Relaxed structures: Pt3S2Se4

In Pt3S2Se4, one Se atom in 12 was replaced by Cl or Bi. All runs used one cell of 27 atoms, in which the atoms and the lattice relaxed.

Pt3S2Se4 (C2/m), relaxed in PBE+D3(BJ):
{"group": "C2/m", "cell": {"a": 6.408, "b": 11.103, "c": 4.868, "beta": 90.4}, "sites": [["Pt", "2a", 0, 0, 0], ["Pt", "4g", 0, 0.3382, 0], ["S", "4i", 0.1728, 0.5, 0.2412], ["Se", "8j", 0.1654, 0.169, 0.2679]]}

Cl substituting for Se in Pt3S2Se4 (C2/m), 1 in 12, relaxed in PBE+D3(BJ):
27
Lattice="-3.2163 5.5042 -4.8892 6.3918 -0.0335 -4.8997 -3.2229 -5.5803 -4.892" pbc="T T T"
Pt -0.045 -0.108 -14.67
Cl 2.152 -0.145 -11.206
Se 2.06 -3.771 -11.113
Se -4.289 -0.109 -11.088
Se -1.127 1.762 -11.076
S -1.091 -1.891 -10.955
S 2.124 3.651 -10.945
Pt -3.19 -1.944 -9.763
Pt -0.052 -0.075 -9.778
Pt 3.133 1.835 -9.77
Pt 0.012 3.599 -9.784
S 1.025 1.74 -8.626
Se 1.071 -1.918 -8.497
Se -2.173 -0.053 -8.465
Se 2.125 -0.062 -6.211
Se -1.122 1.822 -6.184
S -1.063 -1.858 -6.065
Pt -0.064 -3.712 -4.883
Pt -3.154 -1.938 -4.893
Pt -0.016 -0.033 -4.893
Pt 3.136 1.837 -4.902
S -2.189 -3.729 -3.746
S 1.043 1.78 -3.71
Se 1.082 -1.872 -3.583
Se -2.172 0.006 -3.586
Se 4.231 -0.005 -3.586
Se -2.111 3.658 -3.556

Bi substituting for Se in Pt3S2Se4 (C2/m), 1 in 12, relaxed in PBE+D3(BJ):
27
Lattice="-3.2414 5.5519 -4.9449 6.4297 -0.0378 -4.9531 -3.2353 -5.6148 -4.9411" pbc="T T T"
Pt -0.039 -0.111 -14.798
Bi 2.12 -0.089 -11.467
Se 2.114 -3.814 -11.167
Se -4.31 -0.104 -11.167
Se -1.16 1.8 -11.195
S -1.107 -1.902 -11.052
S 2.133 3.706 -11.056
Pt -0.07 -3.761 -9.891
Pt -3.202 -1.957 -9.862
Pt -0.085 -0.062 -9.903
Pt 3.154 1.87 -9.906
Pt 0.004 3.64 -9.904
S 1.029 1.755 -8.78
Se 1.088 -1.888 -8.639
Se -2.232 -0.043 -8.525
Se 2.143 -0.051 -6.245
Se -1.12 1.837 -6.242
S -1.067 -1.897 -6.084
Pt -0.059 -3.736 -4.91
Pt -3.163 -1.954 -4.931
Pt -0.019 -0.032 -4.948
S 1.053 1.79 -3.778
S -2.134 -3.86 -3.689
Se -2.216 0.009 -3.692
Se 1.095 -1.874 -3.64
Se 4.251 -0.009 -3.642
Se -2.092 3.713 -3.576
